Crystal record: WPtGe (Pnma)

This crystal was modelled from TiPtGe (Pnma) by replacing Ti by W.

How was it computed?
Our DFT code relaxed the cell in r2SCAN, with our DFT code's soft PAW datasets, plane waves to 500 eV, Gaussian smearing of 0.1 eV. A copy was also relaxed with the hybrid HSE06 (our DFT code) and PBEsol (our DFT code).

Computing times, on virtual CPUs of a shared Intel Xeon server
Method | k-points | One run
r2SCAN (our DFT code) | 5×8×4 | 2.5 min on 1 CPU
PBEsol (our DFT code) | 5×8×4 | 92 s on 1 CPU
SCAN+rVV10 (VASP) | 5×8×4 | not given
r2SCAN+SOC (our DFT code) | 5×8×4 | 2.7 min on 2 CPUs
HSE03+SOC (our DFT code) | 5×8×4 | 5.5 min on 16 CPUs
HSE06 (our DFT code) | 5×8×4 | 85 s on 8 CPUs
One run is the wall time to compute the 12-atom cell from scratch, at fixed geometry with those k-points, plus any analysis of its bands, orbitals and charges, which differs between methods.

HSE06 tends to make a metal's bands too wide and its moments too large, so a GGA is often nearer to measurement. The density of states is a broadened average over interpolated bands, and can be 20% or more from the value at the Fermi level itself. A review of the runs doubts the volume per atom, bulk modulus, shear modulus, formation energy and density of states from r2SCAN (our DFT code), r2SCAN+SOC (our DFT code), SCAN+rVV10 (VASP), HSE03+SOC (our DFT code) and HSE06 (our DFT code), as the cell's symmetry or starting geometry may have kept it from a lower structure.

What does the calculation predict?
Formation energy (eV/atom): r2SCAN gives 0.086, HSE06 gives 0.006, PBEsol gives 0.009
Volume per atom (Å³): r2SCAN gives 15.20, HSE06 gives 15.09, PBEsol gives 15.02
Bulk modulus (GPa): r2SCAN gives 243, PBEsol gives 248
Density of states within 0.4 eV of E_F (states/eV per atom): r2SCAN gives 0.57, HSE06 gives 0.40, PBEsol gives 0.64
Shear modulus (GPa): r2SCAN gives 69, PBEsol gives 67

It has no band gap in r2SCAN, and the states at the Fermi level are mainly W d. It has none in HSE03+SOC or HSE06 either. The machine-learned potential PET-OMat-S disagrees on the shear modulus, giving 48 GPa.

What is known of its stability?
At 0 K, PBEsol finds no imaginary vibration at the zone centre. In r2SCAN it is unstable against its elements.

Where are the atoms?
data_WPtGe
_symmetry_space_group_name_H-M 'Pnma'
_symmetry_Int_Tables_number 62
_cell_length_a 5.883
_cell_length_b 4.141
_cell_length_c 7.488
_cell_angle_alpha 90
_cell_angle_beta 90
_cell_angle_gamma 90
loop_
_atom_site_label
_atom_site_fract_x
_atom_site_fract_y
_atom_site_fract_z
W1 0.0298 0.25 0.8132
Ge1 0.2319 0.25 0.1124
Pt1 0.1495 0.25 0.4306